Relaxed structures: Sc4Os7Ge6

In Sc4Os7Ge6, one Sc atom in 8 was replaced by Mg, Ti or Ta. All runs used one cell of 34 atoms, in which the atoms and the lattice relaxed.

Sc4Os7Ge6 (Im-3m), relaxed in r2SCAN (VASP):
{"group": "Im-3m", "cell": {"a": 8.137}, "sites": [["Ge", "12e", 0, 0, 0.3063], ["Os", "2a", 0, 0, 0], ["Os", "12d", 0, 0.25, 0.5], ["Sc", "8c", 0.25, 0.25, 0.25]]}

Sc4Os7Ge6 (Im-3m), relaxed in PBEsol (VASP):
{"group": "Im-3m", "cell": {"a": 8.093}, "sites": [["Ge", "12e", 0, 0, 0.3052], ["Os", "2a", 0, 0, 0], ["Os", "12d", 0, 0.25, 0.5], ["Sc", "8c", 0.25, 0.25, 0.25]]}

Sc4Os7Ge6 (Im-3m), relaxed in SOGGA (VASP):
{"group": "Im-3m", "cell": {"a": 8.071}, "sites": [["Ge", "12e", 0, 0, 0.3049], ["Os", "2a", 0, 0, 0], ["Os", "12d", 0, 0.25, 0.5], ["Sc", "8c", 0.25, 0.25, 0.25]]}

Mg substituting for Sc in Sc4Os7Ge6 (Im-3m), 1 in 8, relaxed in r2SCAN (VASP):
{"group": "R-3m", "cell": {"a": 11.44, "c": 14.234}, "sites": [["Ge", "18h", 0.1006, 0.2012, 0.6496], ["Ge", "18h", 0.1031, 0.2061, 0.1457], ["Mg", "3b", 0, 0, 0.5], ["Os", "6c", 0, 0, 0.244], ["Os", "18f", 0, 0.2506, 0], ["Os", "18g", 0, 0.2431, 0.5], ["Sc", "3a", 0, 0, 0], ["Sc", "9d", 0, 0.5, 0.5], ["Sc", "9e", 0, 0.5, 0]]}

Mg substituting for Sc in Sc4Os7Ge6 (Im-3m), 1 in 8, relaxed in PBEsol (VASP):
{"group": "R-3m", "cell": {"a": 11.388, "c": 14.142}, "sites": [["Ge", "18h", 0.1004, 0.2007, 0.6501], ["Ge", "18h", 0.1026, 0.2052, 0.1461], ["Mg", "3b", 0, 0, 0.5], ["Os", "6c", 0, 0, 0.2444], ["Os", "18f", 0, 0.2509, 0], ["Os", "18g", 0, 0.2442, 0.5], ["Sc", "3a", 0, 0, 0], ["Sc", "9d", 0, 0.5, 0.5], ["Sc", "9e", 0, 0.5, 0]]}

Mg substituting for Sc in Sc4Os7Ge6 (Im-3m), 1 in 8, relaxed in SOGGA (VASP):
{"group": "R-3m", "cell": {"a": 11.358, "c": 14.097}, "sites": [["Ge", "18h", 0.1003, 0.2005, 0.6499], ["Ge", "18h", 0.1025, 0.205, 0.1464], ["Mg", "3b", 0, 0, 0.5], ["Os", "6c", 0, 0, 0.2446], ["Os", "18f", 0, 0.2508, 0], ["Os", "18g", 0, 0.2448, 0.5], ["Sc", "3a", 0, 0, 0], ["Sc", "9d", 0, 0.5, 0.5], ["Sc", "9e", 0, 0.5, 0]]}

Ti substituting for Sc in Sc4Os7Ge6 (Im-3m), 1 in 8, relaxed in r2SCAN (VASP):
{"group": "R3m", "cell": {"a": 11.455, "c": 14.161}, "sites": [["Ge", "9b", 0.098, 0.1959, 0.8978], ["Ge", "9b", 0.1013, 0.2027, 0.3966], ["Ge", "9b", 0.2091, 0.1045, 0.598], ["Ge", "9b", 0.2098, 0.1049, 0.103], ["Os", "3a", 0, 0, 0.0086], ["Os", "3a", 0, 0, 0.5035], ["Os", "18c", 0.0845, 0.4151, 0.9172], ["Os", "18c", 0.0932, 0.4252, 0.4162], ["Sc", "3a", 0, 0, 0.2446], ["Sc", "9b", 0.0033, 0.5016, 0.2496], ["Sc", "9b", 0.0051, 0.5025, 0.7495], ["Ti", "3a", 0, 0, 0.7213]]}

Ti substituting for Sc in Sc4Os7Ge6 (Im-3m), 1 in 8, relaxed in PBEsol (VASP):
{"group": "R3m", "cell": {"a": 11.395, "c": 14.079}, "sites": [["Ge", "9b", 0.0974, 0.1948, 0.898], ["Ge", "9b", 0.1007, 0.2014, 0.3969], ["Ge", "9b", 0.2084, 0.1042, 0.5976], ["Ge", "9b", 0.2094, 0.1047, 0.1023], ["Os", "3a", 0, 0, 0.0087], ["Os", "3a", 0, 0, 0.5036], ["Os", "18c", 0.0845, 0.4149, 0.9172], ["Os", "18c", 0.0927, 0.4244, 0.4163], ["Sc", "3a", 0, 0, 0.2438], ["Sc", "9b", 0.0038, 0.5019, 0.2498], ["Sc", "9b", 0.0054, 0.5027, 0.7496], ["Ti", "3a", 0, 0, 0.7225]]}

Ti substituting for Sc in Sc4Os7Ge6 (Im-3m), 1 in 8, relaxed in SOGGA (VASP):
{"group": "R3m", "cell": {"a": 11.362, "c": 14.037}, "sites": [["Ge", "9b", 0.0974, 0.1948, 0.8978], ["Ge", "9b", 0.1006, 0.2012, 0.397], ["Ge", "9b", 0.2079, 0.1039, 0.5979], ["Ge", "9b", 0.209, 0.1045, 0.102], ["Os", "3a", 0, 0, 0.0082], ["Os", "3a", 0, 0, 0.5034], ["Os", "18c", 0.0846, 0.4151, 0.917], ["Os", "18c", 0.0922, 0.4238, 0.4162], ["Sc", "3a", 0, 0, 0.2437], ["Sc", "9b", 0.0038, 0.5019, 0.2498], ["Sc", "9b", 0.0051, 0.5026, 0.7496], ["Ti", "3a", 0, 0, 0.7247]]}

Ta substituting for Sc in Sc4Os7Ge6 (Im-3m), 1 in 8, relaxed in r2SCAN (VASP):
{"group": "R3m", "cell": {"a": 11.483, "c": 14.149}, "sites": [["Ge", "9b", 0.0975, 0.195, 0.8995], ["Ge", "9b", 0.1005, 0.201, 0.3987], ["Ge", "9b", 0.2111, 0.1055, 0.1044], ["Ge", "9b", 0.2153, 0.1077, 0.5972], ["Os", "3a", 0, 0, 0.0111], ["Os", "3a", 0, 0, 0.5104], ["Os", "18c", 0.0855, 0.4145, 0.9193], ["Os", "18c", 0.094, 0.4254, 0.4176], ["Sc", "3a", 0, 0, 0.2439], ["Sc", "9b", 0.0039, 0.502, 0.2515], ["Sc", "9b", 0.0086, 0.5043, 0.7503], ["Ta", "3a", 0, 0, 0.7125]]}

Ta substituting for Sc in Sc4Os7Ge6 (Im-3m), 1 in 8, relaxed in PBEsol (VASP):
{"group": "R3m", "cell": {"a": 11.423, "c": 14.065}, "sites": [["Ge", "9b", 0.0969, 0.1937, 0.8995], ["Ge", "9b", 0.0996, 0.1993, 0.399], ["Ge", "9b", 0.2107, 0.1054, 0.1036], ["Ge", "9b", 0.2148, 0.1074, 0.5969], ["Os", "3a", 0, 0, 0.0112], ["Os", "3a", 0, 0, 0.5106], ["Os", "18c", 0.0858, 0.4145, 0.9192], ["Os", "18c", 0.0932, 0.4241, 0.4177], ["Sc", "3a", 0, 0, 0.2426], ["Sc", "9b", 0.0048, 0.5024, 0.2517], ["Sc", "9b", 0.0092, 0.5046, 0.7505], ["Ta", "3a", 0, 0, 0.7146]]}

Ta substituting for Sc in Sc4Os7Ge6 (Im-3m), 1 in 8, relaxed in SOGGA (VASP):
{"group": "R3m", "cell": {"a": 11.389, "c": 14.024}, "sites": [["Ge", "9b", 0.0968, 0.1936, 0.8993], ["Ge", "9b", 0.0995, 0.1989, 0.3991], ["Ge", "9b", 0.2104, 0.1052, 0.1032], ["Ge", "9b", 0.2142, 0.1071, 0.5972], ["Os", "3a", 0, 0, 0.0107], ["Os", "3a", 0, 0, 0.5105], ["Os", "18c", 0.0859, 0.4147, 0.9191], ["Os", "18c", 0.0926, 0.4235, 0.4178], ["Sc", "3a", 0, 0, 0.2424], ["Sc", "9b", 0.0051, 0.5025, 0.2517], ["Sc", "9b", 0.0088, 0.5044, 0.7506], ["Ta", "3a", 0, 0, 0.7165]]}
